Crystal record: LaZnPN (R3m)

LaZnPN was derived from LaZnAsN (R3m) by replacing As by P.

Structure relaxed by r2SCAN in a DFT program. Relaxed separately: the hybrid HSE06.

Computing times, on virtual CPUs of a shared AMD EPYC server
Method | k-points | One run
r2SCAN | 11×11×11 | 61 s on 1 CPU
r2SCAN+D3(BJ)-ATM+SOC | 11×11×11 | 2.2 min on 2 CPUs
HSE06 | 9×9×9 | 45 s on 4 CPUs
HSEsol+SOC | 9×9×9 | 2.3 min on 12 CPUs
One run is the wall time to compute the 4-atom cell from scratch, at fixed geometry with those k-points, plus any analysis of its bands, orbitals and charges, which differs between methods.

The formation energy's elemental references include orthorhombic P. The plasma energy is the unscreened one, from the bands' slopes on the Fermi surface, which was sampled on a fine grid of its own, and not on the k-mesh. It is not the plasmon's energy, which is shifted by transitions between bands. Among metals that have been measured, Drude fits to optical data mostly come within 10% of such values for simple and noble metals. They are up to about 40% lower for transition metals and their compounds, and lower still for strongly correlated ones. The mean over directions is a root mean square. The resistivity is only the part that phonons cause in a perfect, ordered crystal, by the Boltzmann equation with harmonic phonons and no thermal expansion. In tests, half of 74 compounds measured 1.1 to 2 times r2SCAN's value, or 1.2 to 2.1 times PBEsol's, in part from their defects. A quarter measured more, carbides often several times as much, and a few about a third less than was computed. With a mean free path under about 3 nm a real metal's resistivity begins to saturate. That is left out, and may be why PBEsol puts titanium's and vanadium's about 25% high. Vanadium's is 60% high in r2SCAN, which makes its coupling too strong. The mean over directions is the inverse of the mean conductivity, and is near a polycrystal's value. HSE06 tends to make a metal's bands too wide and its moments too large, so a GGA is often nearer to measurement.

The crystal is trigonal (R3m). Its primitive cell in POSCAR format:
LaZnPN
1.0
-1.9768 3.4239 0
1.9768 3.4239 0
-1.9768 -1.1413 -5.8449
N Zn P La
1 1 1 1
Direct
0.6991 0.6018 0.9027
0.809 0.382 0.573
0.1941 0.6118 0.4177
0.9984 0.0032 0.0049

Method | Formation energy (eV/atom) | Volume per atom (Å³) | Resistivity from phonons at 300 K (mean over directions), in μΩ cm | Drude plasma energy (mean over directions), in eV
r2SCAN | −0.827 | 19.78 | 78.1 | 3.30
HSE06 | −0.679 | 20.04 | n/a | n/a

It has no band gap in r2SCAN, and the states at the Fermi level are mainly P p and N p. It has none in HSE06 or HSEsol+SOC either.

At 0 K, r2SCAN finds no imaginary vibration in a supercell of 256 atoms.